Relaxed structures: HfCoNiSi2

Films of HfCoNiSi2 with (100) faces were cut to different thicknesses. Each has the bulk's composition, and bare surfaces. The in-plane lattice was held at the bulk's, and all atoms relaxed.

The (100) surface of HfCoNiSi2 (P4/nmm), 3.7 Å film, relaxed in r2SCAN (VASP):
10
Lattice="3.7084 0 0 0 9.5783 0 0 0 14.8495" pbc="T T F"
Si 1.854 0.877 6.091
Si 1.854 3.534 6.317
Co 0 9.393 6.549
Ni 0 4.67 6.661
Hf 1.854 7.482 7.159
Hf 0 2.096 7.691
Ni 1.854 4.908 8.188
Co 1.854 0.185 8.301
Si 0 6.045 8.532
Si 0 8.702 8.759

The (100) surface of HfCoNiSi2 (P4/nmm), 3.7 Å film, relaxed in PBEsol (VASP):
10
Lattice="3.6988 0 0 0 9.5689 0 0 0 14.8495" pbc="T T F"
Si 1.849 0.89 6.09
Si 1.849 3.528 6.31
Co 0 9.381 6.557
Ni 0 4.682 6.658
Hf 1.849 7.467 7.154
Hf 0 2.102 7.696
Ni 1.849 4.887 8.191
Co 1.849 0.188 8.293
Si 0 6.041 8.539
Si 0 8.679 8.76

The (100) surface of HfCoNiSi2 (P4/nmm), 5.5 Å film, relaxed in r2SCAN (VASP):
15
Lattice="3.7084 0 0 0 9.5783 0 0 0 16.6989" pbc="T T F"
Si 1.854 1.172 6.298
Si 1.854 3.587 6.32
Co 0 9.565 6.524
Ni 0 4.742 6.584
Hf 1.854 7.313 6.754
Co 1.854 0.137 8.349
Hf 0 2.208 8.349
Ni 1.854 4.671 8.349
Si 0 6.043 8.349
Si 0 8.431 8.349
Hf 1.854 7.313 9.945
Ni 0 4.742 10.115
Co 0 9.565 10.175
Si 1.854 1.172 10.401
Si 1.854 3.587 10.379

The (100) surface of HfCoNiSi2 (P4/nmm), 5.5 Å film, relaxed in PBEsol (VASP):
15
Lattice="3.6988 0 0 0 9.5689 0 0 0 16.6989" pbc="T T F"
Si 1.849 1.166 6.298
Si 1.849 3.579 6.328
Co 0 9.548 6.526
Ni 0 4.748 6.579
Hf 1.849 7.306 6.748
Co 1.849 0.14 8.349
Hf 0 2.217 8.349
Ni 1.849 4.669 8.349
Si 0 6.039 8.349
Si 0 8.418 8.349
Hf 1.849 7.306 9.95
Ni 0 4.748 10.12
Co 0 9.548 10.173
Si 1.849 1.166 10.401
Si 1.849 3.579 10.371

The (100) surface of HfCoNiSi2 (P4/nmm), 7.4 Å film, relaxed in r2SCAN (VASP):
20
Lattice="3.7084 0 0 0 9.5783 0 0 0 18.5484" pbc="T T F"
Si 1.854 0.992 6.263
Si 1.854 3.426 6.315
Ni 0 4.579 6.607
Co 0 9.414 6.575
Hf 1.854 7.427 6.717
Hf 0 2.225 8.2
Ni 1.854 4.717 8.306
Si 0 6.013 8.318
Co 1.854 9.547 8.347
Si 0 8.314 8.459
Si 1.854 1.265 10.089
Co 0 0.031 10.201
Si 1.854 3.565 10.23
Ni 0 4.861 10.242
Hf 1.854 7.354 10.348
Hf 0 2.151 11.832
Ni 1.854 4.999 11.941
Co 1.854 0.165 11.973
Si 0 6.152 12.233
Si 0 8.586 12.285

The (100) surface of HfCoNiSi2 (P4/nmm), 7.4 Å film, relaxed in PBEsol (VASP):
20
Lattice="3.6988 0 0 0 9.5689 0 0 0 18.5484" pbc="T T F"
Si 1.849 1.005 6.274
Si 1.849 3.438 6.323
Ni 0 4.607 6.598
Co 0 9.406 6.582
Hf 1.849 7.405 6.729
Hf 0 2.242 8.209
Ni 1.849 4.713 8.303
Si 0 6.009 8.333
Co 1.849 9.54 8.342
Si 0 8.304 8.468
Si 1.849 1.265 10.08
Co 0 0.029 10.207
Si 1.849 3.56 10.216
Ni 0 4.856 10.245
Hf 1.849 7.327 10.339
Hf 0 2.164 11.82
Ni 1.849 4.962 11.95
Co 1.849 0.163 11.967
Si 0 6.131 12.225
Si 0 8.564 12.275
